Relaxed structures: Ga2Al3P4As

In Ga2Al3P4As, every P atom was replaced by N or Sb. Each began in the structure of Ga2Al3P4As, and the atoms and the lattice relaxed within its symmetry.

Ga2Al3N4As (R3m), unstable to distortion according to a learned potential, relaxed in PBE (VASP):
{"group": "R3m", "cell": {"a": 3.107, "c": 47.91}, "sites": [["Al", "3a", 0, 0, 0.1955], ["Al", "3a", 0, 0, 0.4225], ["Al", "3a", 0, 0, 0.8091], ["As", "3a", 0, 0, 0.3694], ["Ga", "3a", 0, 0, 0.5831], ["Ga", "3a", 0, 0, 0.973], ["N", "3a", 0, 0, 0.1556], ["N", "3a", 0, 0, 0.5417], ["N", "3a", 0, 0, 0.7693], ["N", "3a", 0, 0, 0.9308]]}

Ga2Al3Sb4As (R3m), relaxed in PBE (VASP):
{"group": "R3m", "cell": {"a": 4.346, "c": 53.085}, "sites": [["Al", "3a", 0, 0, 0.2001], ["Al", "3a", 0, 0, 0.3968], ["Al", "3a", 0, 0, 0.7984], ["As", "3a", 0, 0, 0.35], ["Ga", "3a", 0, 0, 0.0029], ["Ga", "3a", 0, 0, 0.6015], ["Sb", "3a", 0, 0, 0.1493], ["Sb", "3a", 0, 0, 0.5509], ["Sb", "3a", 0, 0, 0.7477], ["Sb", "3a", 0, 0, 0.9521]]}
